Relaxed structures: TaNbRu6

Biaxial strain was applied to TaNbRu6 in the (001) plane. Positive strain is tensile. The atoms and the rest of the lattice relaxed, so that the only stress is the imposed one.

TaNbRu6 (P4/mmm), relaxed in LDA (GPAW):
{"group": "P4/mmm", "cell": {"a": 3.822, "c": 7.643}, "sites": [["Nb", "1b", 0, 0, 0.5], ["Ru", "1c", 0.5, 0.5, 0], ["Ru", "1d", 0.5, 0.5, 0.5], ["Ru", "4i", 0, 0.5, 0.2501], ["Ta", "1a", 0, 0, 0]]}

TaNbRu6 (P4/mmm), -1.6% biaxial strain in the (001) plane, relaxed in LDA (GPAW):
{"group": "P4/mmm", "cell": {"a": 3.761, "c": 7.781}, "sites": [["Nb", "1b", 0, 0, 0.5], ["Ru", "1c", 0.5, 0.5, 0], ["Ru", "1d", 0.5, 0.5, 0.5], ["Ru", "4i", 0, 0.5, 0.2501], ["Ta", "1a", 0, 0, 0]]}

TaNbRu6 (P4/mmm), -0.8% biaxial strain in the (001) plane, relaxed in LDA (GPAW):
{"group": "P4/mmm", "cell": {"a": 3.791, "c": 7.714}, "sites": [["Nb", "1b", 0, 0, 0.5], ["Ru", "1c", 0.5, 0.5, 0], ["Ru", "1d", 0.5, 0.5, 0.5], ["Ru", "4i", 0, 0.5, 0.2501], ["Ta", "1a", 0, 0, 0]]}

TaNbRu6 (P4/mmm), +0.8% biaxial strain in the (001) plane, relaxed in LDA (GPAW):
{"group": "P4/mmm", "cell": {"a": 3.852, "c": 7.573}, "sites": [["Nb", "1b", 0, 0, 0.5], ["Ru", "1c", 0.5, 0.5, 0], ["Ru", "1d", 0.5, 0.5, 0.5], ["Ru", "4i", 0, 0.5, 0.25], ["Ta", "1a", 0, 0, 0]]}

TaNbRu6 (P4/mmm), +1.6% biaxial strain in the (001) plane, relaxed in LDA (GPAW):
{"group": "P4/mmm", "cell": {"a": 3.883, "c": 7.506}, "sites": [["Nb", "1b", 0, 0, 0.5], ["Ru", "1c", 0.5, 0.5, 0], ["Ru", "1d", 0.5, 0.5, 0.5], ["Ru", "4i", 0, 0.5, 0.25], ["Ta", "1a", 0, 0, 0]]}

TaNbRu6 (P4/mmm), +1.6% biaxial strain in the (001) plane, other dimensions held, relaxed in LDA (GPAW):
{"group": "P4/mmm", "cell": {"a": 3.883, "c": 7.643}, "sites": [["Nb", "1b", 0, 0, 0.5], ["Ru", "1c", 0.5, 0.5, 0], ["Ru", "1d", 0.5, 0.5, 0.5], ["Ru", "4i", 0, 0.5, 0.2499], ["Ta", "1a", 0, 0, 0]]}
